Relaxed structures: TiSi

Films of TiSi with (010) faces were cut to different thicknesses. Each has the bulk's composition, and bare surfaces. The in-plane lattice was held at the bulk's, and all atoms relaxed.

The (010) surface of TiSi (Cmmm), 16.7 Å film, relaxed in PBE (Quantum ESPRESSO):
16
Lattice="3.6555 0 0 0 3.8098 0 0 0 27.6547" pbc="T T F"
Ti 1.828 0 6.478
Si 0 1.905 6.587
Ti 0 0 8.558
Si 1.828 1.905 8.553
Ti 1.828 0 10.666
Si 0 1.905 10.696
Ti 0 0 12.773
Si 1.828 1.905 12.763
Ti 1.828 0 14.882
Si 0 1.905 14.891
Ti 0 0 16.989
Si 1.828 1.905 16.958
Ti 1.828 0 19.097
Si 0 1.905 19.102
Si 1.828 1.905 21.068
Ti 0 0 21.177
